Relaxed structures: NbCo2Cu

Films of NbCo2Cu with (110) faces were cut to different thicknesses. Each has the bulk's composition, and bare surfaces. The in-plane lattice was held at the bulk's, and all atoms relaxed.

The (110) surface of NbCo2Cu (Fm-3m), 4.1 Å film, relaxed in r2SCAN:
8
Lattice="4.0995 0 0 0 5.7975 0 0 0 15.0412" pbc="T T F"
Cu 2.05 0 6.368
Nb 2.05 2.899 6.42
Co 0 1.323 6.712
Co 0 4.474 6.712
Co 2.05 1.576 8.329
Co 2.05 4.222 8.329
Nb 0 0 8.621
Cu 0 2.899 8.673

The (110) surface of NbCo2Cu (Fm-3m), 4.1 Å film, relaxed in PBEsol:
8
Lattice="4.0824 0 0 0 5.7734 0 0 0 15.0412" pbc="T T F"
Cu 2.041 0 6.371
Nb 2.041 2.887 6.421
Co 0 1.33 6.713
Co 0 4.443 6.713
Co 2.041 1.557 8.328
Co 2.041 4.217 8.328
Nb 0 0 8.62
Cu 0 2.887 8.67

The (110) surface of NbCo2Cu (Fm-3m), 6.1 Å film, relaxed in r2SCAN:
12
Lattice="4.0995 0 0 0 5.7975 0 0 0 17.0824" pbc="T T F"
Cu 2.05 0 6.406
Nb 2.05 2.899 6.542
Co 0 1.394 6.6
Co 0 4.404 6.6
Nb 0 0 8.541
Co 2.05 1.47 8.541
Cu 0 2.899 8.541
Co 2.05 4.328 8.541
Co 0 1.394 10.482
Nb 2.05 2.899 10.54
Co 0 4.404 10.482
Cu 2.05 0 10.676

The (110) surface of NbCo2Cu (Fm-3m), 6.1 Å film, relaxed in PBEsol:
12
Lattice="4.0824 0 0 0 5.7734 0 0 0 17.0824" pbc="T T F"
Cu 2.041 0 6.424
Nb 2.041 2.887 6.546
Co 0 1.396 6.606
Co 0 4.377 6.606
Nb 0 0 8.541
Co 2.041 1.466 8.541
Cu 0 2.887 8.541
Co 2.041 4.308 8.541
Co 0 1.396 10.477
Nb 2.041 2.887 10.537
Co 0 4.377 10.477
Cu 2.041 0 10.659

The (110) surface of NbCo2Cu (Fm-3m), 8.2 Å film, relaxed in r2SCAN:
16
Lattice="4.0995 0 0 0 5.7975 0 0 0 19.1236" pbc="T T F"
Cu 2.05 0 6.273
Nb 2.05 2.899 6.436
Co 0 1.319 6.653
Co 0 4.479 6.653
Co 2.05 1.437 8.362
Co 2.05 4.361 8.362
Cu 0 2.899 8.576
Nb 0 0 8.685
Nb 2.05 2.899 10.438
Cu 2.05 0 10.548
Co 0 1.462 10.762
Co 0 4.336 10.762
Co 2.05 1.58 12.471
Co 2.05 4.217 12.471
Nb 0 0 12.688
Cu 0 2.899 12.851

The (110) surface of NbCo2Cu (Fm-3m), 8.2 Å film, relaxed in PBEsol:
16
Lattice="4.0824 0 0 0 5.7734 0 0 0 19.1236" pbc="T T F"
Cu 2.041 0 6.274
Nb 2.041 2.887 6.444
Co 0 1.316 6.668
Co 0 4.458 6.668
Co 2.041 1.422 8.359
Co 2.041 4.351 8.359
Cu 0 2.887 8.581
Nb 0 0 8.707
Nb 2.041 2.887 10.417
Cu 2.041 0 10.543
Co 0 1.465 10.765
Co 0 4.309 10.765
Co 2.041 1.571 12.456
Co 2.041 4.202 12.456
Nb 0 0 12.68
Cu 0 2.887 12.849

The (110) surface of NbCo2Cu (Fm-3m), 10.2 Å film, relaxed in r2SCAN:
20
Lattice="4.0995 0 0 0 5.7975 0 0 0 21.1648" pbc="T T F"
Cu 2.05 0 6.364
Nb 2.05 2.899 6.496
Co 0 1.355 6.602
Co 0 4.442 6.602
Co 2.05 1.464 8.479
Cu 0 2.899 8.518
Co 2.05 4.334 8.479
Nb 0 0 8.576
Cu 2.05 0 10.582
Co 0 1.473 10.582
Nb 2.05 2.899 10.582
Co 0 4.325 10.582
Nb 0 0 12.589
Cu 0 2.899 12.646
Co 2.05 1.464 12.686
Co 2.05 4.334 12.686
Co 0 1.355 14.563
Co 0 4.442 14.563
Nb 2.05 2.899 14.669
Cu 2.05 0 14.801

The (110) surface of NbCo2Cu (Fm-3m), 10.2 Å film, relaxed in PBEsol:
20
Lattice="4.0824 0 0 0 5.7734 0 0 0 21.1648" pbc="T T F"
Cu 2.041 0 6.39
Nb 2.041 2.887 6.512
Co 0 1.361 6.615
Co 0 4.413 6.615
Co 2.041 1.46 8.488
Cu 0 2.887 8.533
Co 2.041 4.313 8.488
Nb 0 0 8.582
Cu 2.041 0 10.582
Co 0 1.461 10.582
Nb 2.041 2.887 10.582
Co 0 4.312 10.582
Nb 0 0 12.583
Cu 0 2.887 12.632
Co 2.041 1.46 12.677
Co 2.041 4.313 12.677
Co 0 1.361 14.549
Co 0 4.413 14.549
Nb 2.041 2.887 14.653
Cu 2.041 0 14.775
